Y6Ag4AlGa (I4/mmm)

Y6Ag4AlGa was modelled from Y3Ag2Al (P4/mmm) by replacing 50% of the Al by Ga in an ordered pattern.

How was it computed?
Structure relaxed by r2SCAN in our DFT code. Also run on that structure: the hybrid HSE06 (our DFT code). Relaxed separately: PBEsol (our DFT code) and the machine-learned potential PET-OMat-S.

Computing times, on virtual CPUs of a shared AMD EPYC server
Method | k-points | One run
r2SCAN (our DFT code) | 6×6×6 | 74 s on 1 CPU
r2SCAN (VASP) | 6×6×6 | not given
PBEsol (our DFT code) | 6×6×6 | 54 s on 1 CPU
SCAN+rVV10 (VASP) | 6×6×6 | not given
r2SCAN+rVV10 (our DFT code) | 6×6×6 | 43 s on 1 CPU
HSE06 (our DFT code) | 6×6×6 | 60 s on 12 CPUs
PET-OMat-S | n/a | under 1 s on 1 CPU
One run is the wall time to compute the 12-atom cell from scratch, at fixed geometry with those k-points, plus any analysis of its bands, orbitals and charges, which differs between methods.

HSE06 tends to make a metal's bands too wide and its moments too large, so a GGA is often nearer to measurement. The density of states is a broadened average over interpolated bands, and can be 20% or more from the value at the Fermi level itself. The k-mesh alone can make changes of about 3% in the density of states, so its trend here is hardly resolved.

What does the calculation predict?
Formation energy (eV/atom): r2SCAN gives −0.426, PBEsol gives −0.415, PET-OMat-S gives −0.406
Volume per atom (Å³): r2SCAN gives 23.62, PBEsol gives 22.80, PET-OMat-S gives 23.87
Bulk modulus (GPa): PBEsol gives 74, PET-OMat-S gives 64
Density of states within 0.4 eV of E_F (states/eV per atom): r2SCAN gives 0.63, HSE06 gives 0.49, PBEsol gives 0.76
Shear modulus (GPa): PBEsol gives 34, PET-OMat-S gives 29
Debye temperature from elasticity (K): PBEsol gives 268, PET-OMat-S gives 252

It has no band gap in r2SCAN. It has none in HSE06 either.

What is known of its stability?
At 0 K, PBEsol finds no imaginary vibration at the zone centre. Its r2SCAN energy of mixing from Y3Ag2Al and Y3Ag2Ga in the P4/mmm structure is +3 meV/atom.

Where are the atoms?
The crystal is tetragonal, I4/mmm (No. 139), with a = 5.098 Å, c = 21.811 Å. Its sites are Ga 2b (0, 0, 1/2); Al 2a (0, 0, 0); Y 4d (0, 1/2, 1/4), 8g (0, 1/2, 0.0822); Ag 4e (0, 0, 0.3346), 4e (0, 0, 0.1641).